Relaxed structures: Ge2BiSbTe5

Biaxial strain was applied to Ge2BiSbTe5 in the (0001) plane. Positive strain is tensile. Indices refer to the conventional cell of the ordered crystal (R3m). The atoms and the rest of the lattice relaxed, so that the only stress is the imposed one.

Ge2BiSbTe5 (R3m), -1.6% biaxial strain in the (0001) plane, relaxed in rev-vdW-DF2 (Quantum ESPRESSO):
{"group": "R3m", "cell": {"a": 4.191, "c": 54.383}, "sites": [["Bi", "3a", 0, 0, 0.1007], ["Ge", "3a", 0, 0, 0.5079], ["Ge", "3a", 0, 0, 0.9085], ["Sb", "3a", 0, 0, 0.6905], ["Te", "3a", 0, 0, 0.2015], ["Te", "3a", 0, 0, 0.3955], ["Te", "3a", 0, 0, 0.6017], ["Te", "3a", 0, 0, 0.8022], ["Te", "3a", 0, 0, 0.9916]]}

Ge2BiSbTe5 (R3m), -0.8% biaxial strain in the (0001) plane, relaxed in rev-vdW-DF2 (Quantum ESPRESSO):
{"group": "R3m", "cell": {"a": 4.225, "c": 54.007}, "sites": [["Bi", "3a", 0, 0, 0.8992], ["Ge", "3a", 0, 0, 0.0916], ["Ge", "3a", 0, 0, 0.492], ["Sb", "3a", 0, 0, 0.3095], ["Te", "3a", 0, 0, 0.0084], ["Te", "3a", 0, 0, 0.1978], ["Te", "3a", 0, 0, 0.3985], ["Te", "3a", 0, 0, 0.6044], ["Te", "3a", 0, 0, 0.7985]]}

Ge2BiSbTe5 (R3m), +0.8% biaxial strain in the (0001) plane, relaxed in rev-vdW-DF2 (Quantum ESPRESSO):
{"group": "R3m", "cell": {"a": 4.294, "c": 53.257}, "sites": [["Bi", "3a", 0, 0, 0.8993], ["Ge", "3a", 0, 0, 0.0916], ["Ge", "3a", 0, 0, 0.492], ["Sb", "3a", 0, 0, 0.3094], ["Te", "3a", 0, 0, 0.0082], ["Te", "3a", 0, 0, 0.198], ["Te", "3a", 0, 0, 0.3986], ["Te", "3a", 0, 0, 0.6043], ["Te", "3a", 0, 0, 0.7986]]}

Ge2BiSbTe5 (R3m), +1.6% biaxial strain in the (0001) plane, relaxed in rev-vdW-DF2 (Quantum ESPRESSO):
{"group": "R3m", "cell": {"a": 4.328, "c": 52.899}, "sites": [["Bi", "3a", 0, 0, 0.1007], ["Ge", "3a", 0, 0, 0.5081], ["Ge", "3a", 0, 0, 0.9084], ["Sb", "3a", 0, 0, 0.6905], ["Te", "3a", 0, 0, 0.2014], ["Te", "3a", 0, 0, 0.3957], ["Te", "3a", 0, 0, 0.6014], ["Te", "3a", 0, 0, 0.8019], ["Te", "3a", 0, 0, 0.9919]]}

Ge2BiSbTe5 (R3m), +1.6% biaxial strain in the (0001) plane, other dimensions held, relaxed in rev-vdW-DF2 (Quantum ESPRESSO):
{"group": "R3m", "cell": {"a": 4.328, "c": 53.613}, "sites": [["Bi", "3a", 0, 0, 0.1006], ["Ge", "3a", 0, 0, 0.5078], ["Ge", "3a", 0, 0, 0.9084], ["Sb", "3a", 0, 0, 0.6911], ["Te", "3a", 0, 0, 0.2008], ["Te", "3a", 0, 0, 0.3958], ["Te", "3a", 0, 0, 0.6011], ["Te", "3a", 0, 0, 0.8015], ["Te", "3a", 0, 0, 0.9927]]}
